Relaxed structures: Cd2HgTe3

In Cd2HgTe3, a fraction x of the Hg atoms was replaced by Zn. Every composition used one cell of 12 atoms with 2 of these sites, and the atoms and the lattice relaxed.

Cd2HgTe3 (Cc), relaxed in HSE06 (VASP):
{"group": "Cc", "cell": {"a": 8.039, "b": 13.926, "c": 8.041, "beta": 109.51}, "sites": [["Cd", "4a", 0, 0.4167, 0.0004], ["Cd", "4a", 0.0008, 0.2499, 0.5004], ["Hg", "4a", 0.0005, 0.0832, 0.0003], ["Te", "4a", 0.3753, 0.4167, 0.1252], ["Te", "4a", 0.3757, 0.25, 0.6256], ["Te", "4a", 0.3757, 0.0835, 0.1255]]}

Cd2HgTe3 (Cc), relaxed in PBEsol (VASP):
{"group": "Cc", "cell": {"a": 7.962, "b": 13.784, "c": 7.966, "beta": 109.52}, "sites": [["Cd", "4a", 0.499, 0.2499, 0.9994], ["Cd", "4a", 0.5, 0.0832, 0.4997], ["Hg", "4a", 0.4997, 0.4165, 0.5002], ["Te", "4a", 0.1237, 0.4166, 0.3741], ["Te", "4a", 0.1245, 0.2505, 0.8739], ["Te", "4a", 0.1251, 0.0836, 0.3755]]}

Cd4ZnHgTe6 (P1), relaxed in PBEsol (VASP):
12
Lattice="3.9331 -6.8146 0.0015 3.9334 6.8148 0.0019 -2.6227 0.0001 7.4157" pbc="T T T"
Te 0.019 1.143 2.633
Te 3.91 -1.154 2.79
Te 3.92 3.422 2.791
Cd 2.618 -3.458 3.716
Cd 2.61 1.137 3.723
Hg 2.62 5.738 3.719
Te 2.565 -3.522 6.523
Te -1.368 -1.026 6.53
Te 2.734 1.134 6.534
Zn 1.309 -5.68 7.399
Cd 1.314 -1.145 7.403
Cd 1.309 3.413 7.404

Cd4ZnHgTe6 (P1), relaxed in r2SCAN (VASP):
12
Lattice="3.9689 -6.8803 0.0024 3.9699 6.8809 0.0024 -2.6456 -0.0002 7.486" pbc="T T T"
Te 0.02 1.156 2.657
Te 3.943 -1.165 2.816
Te 3.953 3.457 2.817
Cd 2.639 -3.492 3.751
Cd 2.636 1.148 3.76
Hg 2.642 5.798 3.754
Te 2.588 -3.562 6.586
Te -1.38 -1.033 6.592
Te 2.766 1.145 6.599
Zn 1.325 -5.738 7.475
Cd 1.33 -1.157 7.472
Cd 1.323 3.445 7.474

Cd2ZnTe3 (Cc), relaxed in HSE06 (VASP):
{"group": "Cc", "cell": {"a": 7.856, "b": 13.641, "c": 7.842, "beta": 109.29}, "sites": [["Cd", "4a", 0.0014, 0.4159, 0.0004], ["Cd", "4a", 0.4998, 0.2538, 0.0005], ["Te", "4a", 0.3604, 0.0843, 0.1178], ["Te", "4a", 0.3808, 0.2593, 0.6184], ["Te", "4a", 0.3847, 0.4247, 0.1387], ["Zn", "4a", 0.001, 0.0801, 0.0015]]}
